Relaxed structures: Pb8S7Se

In Pb8S7Se, every Pb atom was replaced by Zn or Sn. Each began in the structure of Pb8S7Se, and the atoms and the lattice relaxed within its symmetry.

Pb8S7Se (Fmm2), unstable to distortion according to a learned potential, relaxed in rev-vdW-DF2 (VASP):
{"group": "Fmm2", "cell": {"a": 8.326, "b": 8.62, "c": 23.491}, "sites": [["Pb", "4a", 0, 0, 0.1899], ["Pb", "4a", 0, 0, 0.6848], ["Pb", "8b", 0.25, 0.25, 0.3111], ["Pb", "8c", 0, 0.2463, 0.061], ["Pb", "8d", 0.2479, 0, 0.4392], ["S", "4a", 0, 0, 0.3049], ["S", "8b", 0.25, 0.25, 0.1957], ["S", "8c", 0, 0.25, 0.4461], ["S", "8d", 0.2496, 0, 0.0544], ["Se", "4a", 0, 0, 0.8052]]}

Pb8S7Se (Fmm2), unstable to distortion according to a learned potential, relaxed in LDA (CP2K):
{"group": "Fmm2", "cell": {"a": 8.164, "b": 8.367, "c": 22.806}, "sites": [["Pb", "4a", 0, 0, 0.1893], ["Pb", "4a", 0, 0, 0.6843], ["Pb", "8b", 0.25, 0.25, 0.3116], ["Pb", "8c", 0, 0.2463, 0.0616], ["Pb", "8d", 0.2473, 0, 0.4387], ["S", "4a", 0, 0, 0.3048], ["S", "8b", 0.25, 0.25, 0.1958], ["S", "8c", 0, 0.2493, 0.4464], ["S", "8d", 0.2491, 0, 0.0543], ["Se", "4a", 0, 0, 0.8048]]}

Zn8S7Se (Fmm2), unstable to distortion according to a learned potential, relaxed in rev-vdW-DF2 (VASP):
{"group": "Fmm2", "cell": {"a": 7.015, "b": 7.055, "c": 24.571}, "sites": [["S", "4a", 0, 0, 0.3021], ["S", "8b", 0.25, 0.25, 0.1905], ["S", "8c", 0, 0.2486, 0.4443], ["S", "8d", 0.2491, 0, 0.0584], ["Se", "4a", 0, 0, 0.816], ["Zn", "4a", 0, 0, 0.204], ["Zn", "4a", 0, 0, 0.7095], ["Zn", "8b", 0.25, 0.25, 0.2886], ["Zn", "8c", 0, 0.2493, 0.5428], ["Zn", "8d", 0.2494, 0, 0.9597]]}

Zn8S7Se (Fmm2), unstable to distortion according to a learned potential, relaxed in LDA (CP2K):
{"group": "Fmm2", "cell": {"a": 6.874, "b": 6.901, "c": 24.321}, "sites": [["S", "4a", 0, 0, 0.2993], ["S", "8b", 0.25, 0.25, 0.1903], ["S", "8c", 0, 0.2486, 0.4452], ["S", "8d", 0.2489, 0, 0.0586], ["Se", "4a", 0, 0, 0.817], ["Zn", "4a", 0, 0, 0.2017], ["Zn", "4a", 0, 0, 0.711], ["Zn", "8b", 0.25, 0.25, 0.2877], ["Zn", "8c", 0, 0.249, 0.543], ["Zn", "8d", 0.2491, 0, 0.9607]]}

Sn8S7Se (Fmm2), unstable to distortion according to a learned potential, relaxed in rev-vdW-DF2 (VASP):
{"group": "Fmm2", "cell": {"a": 8.241, "b": 8.26, "c": 23.079}, "sites": [["S", "4a", 0, 0, 0.302], ["S", "8b", 0.25, 0.25, 0.1993], ["S", "8c", 0, 0.2404, 0.4498], ["S", "8d", 0.2398, 0, 0.0506], ["Se", "4a", 0, 0, 0.8015], ["Sn", "4a", 0, 0, 0.1897], ["Sn", "4a", 0, 0, 0.6828], ["Sn", "8b", 0.25, 0.25, 0.3123], ["Sn", "8c", 0, 0.2393, 0.0621], ["Sn", "8d", 0.241, 0, 0.4379]]}

Sn8S7Se (Fmm2), unstable to distortion according to a learned potential, relaxed in LDA (CP2K):
{"group": "Fmm2", "cell": {"a": 8.076, "b": 8.094, "c": 22.48}, "sites": [["S", "4a", 0, 0, 0.6978], ["S", "8b", 0.25, 0.25, 0.3012], ["S", "8c", 0, 0.2426, 0.9488], ["S", "8d", 0.2437, 0, 0.5507], ["Se", "4a", 0, 0, 0.198], ["Sn", "4a", 0, 0, 0.318], ["Sn", "4a", 0, 0, 0.8114], ["Sn", "8b", 0.25, 0.25, 0.1869], ["Sn", "8c", 0, 0.2432, 0.5628], ["Sn", "8d", 0.2412, 0, 0.937]]}

Sn8S7Se (Fmm2), held on the lattice of Pb8S7Se, relaxed in rev-vdW-DF2 (VASP):
{"group": "Fmm2", "cell": {"a": 8.326, "b": 8.62, "c": 23.49}, "sites": [["S", "4a", 0, 0, 0.3022], ["S", "8b", 0.25, 0.25, 0.1994], ["S", "8c", 0, 0.2275, 0.4508], ["S", "8d", 0.2299, 0, 0.0496], ["Se", "4a", 0, 0, 0.8009], ["Sn", "4a", 0, 0, 0.1926], ["Sn", "4a", 0, 0, 0.6846], ["Sn", "8b", 0.25, 0.25, 0.3098], ["Sn", "8c", 0, 0.2283, 0.0608], ["Sn", "8d", 0.2313, 0, 0.4395]]}

Sn8S7Se (Fmm2), held on the lattice of Pb8S7Se, relaxed in LDA (CP2K):
{"group": "Fmm2", "cell": {"a": 8.164, "b": 8.366, "c": 22.81}, "sites": [["S", "4a", 0, 0, 0.3025], ["S", "8b", 0.25, 0.25, 0.199], ["S", "8c", 0, 0.2318, 0.4502], ["S", "8d", 0.2334, 0, 0.0504], ["Se", "4a", 0, 0, 0.8011], ["Sn", "4a", 0, 0, 0.1911], ["Sn", "4a", 0, 0, 0.683], ["Sn", "8b", 0.25, 0.25, 0.3112], ["Sn", "8c", 0, 0.232, 0.0619], ["Sn", "8d", 0.234, 0, 0.4385]]}
